Crystal record: MnCo5Ga2 (I4/mmm)

The starting structure is a calculated one from the Alexandria database (agm005963863).

We optimised the atoms and lattice with plane-wave PBEsol, keeping the symmetry. We then ran the hybrid HSE06 on the result. For comparison we relaxed it with the machine-learned potential PET-OMat-S.

Computing times, on virtual CPUs of a shared AMD EPYC server
Method | k-points | One run
PBEsol | 9×9×9 | 64 s on 1 CPU
r2SCAN | 9×9×9 | 58 s on 1 CPU
HSE06 | 9×9×9 | 48 s on 16 CPUs
HISS | 9×9×9 | 80 s on 16 CPUs
PET-OMat-S | n/a | under 1 s on 1 CPU
PBEsol+DMFT (w2dynamics) | 10×10×10 | not given
One run is the wall time to compute the 8-atom cell from scratch, at fixed geometry with those k-points, plus any analysis of its bands, orbitals and charges, which differs between methods. DMFT's k-points and times are for primitive cells, which can have fewer atoms, and one run covers its bands and all the iterations of its loop.

The formation energy's elemental references include antiferromagnetic fcc Mn. HSE06 tends to make a metal's bands too wide and its moments too large, so a GGA is often nearer to measurement. The density of states is a broadened average over interpolated bands, and can be 20% or more from the value at the Fermi level itself. Bulk MnCo5Ga2 was computed with parallel spins. At its relaxed geometry under PBEsol, the lower of two antiparallel starts ends about 25 meV per magnetic atom higher, and no other order was tried.

{"space_group": "I4/mmm (No. 139)", "abc_angstrom": [4.003, 4.003, 11.212], "angles": [90, 90, 90], "sites": [["Mn", "2a", 0, 0, 0], ["Co", "2b", 0, 0, 0.5], ["Co", "8g", 0, 0.5, 0.1213], ["Ga", "4e", 0, 0, 0.2503]]}

Formation energy (eV/atom): PBEsol gives −0.122, PET-OMat-S gives −0.117
Spin moment per atom (μB): PBEsol gives 1.12, HSE06 gives 1.41
Volume per atom (Å³): PBEsol gives 11.23, PET-OMat-S gives 11.75
Bulk modulus (GPa): PBEsol gives 205, PET-OMat-S gives 160
Density of states at E_F (states/eV per atom): PBEsol gives 0.81, HSE06 gives 0.27
Shear modulus (GPa): PBEsol gives 85, PET-OMat-S gives 73

It has no band gap in PBEsol, and the states at the Fermi level are mainly Co d. It has none in HSE06 or HISS either. Dynamical mean-field theory (PBEsol+DMFT in w2dynamics; U = 7.3 eV and J = 0.88 eV on Co d; U = 6 eV and J = 0.76 eV on Mn d) describes the paramagnet at 600 K. Such results depend on U and J. The paramagnet is a metal whose carriers scatter off the localised d electrons of Mn, so no mass enhancement is given. It has unscreened d moments of up to 3.2 μB.

At 0 K, PBEsol finds no imaginary vibration at the zone centre.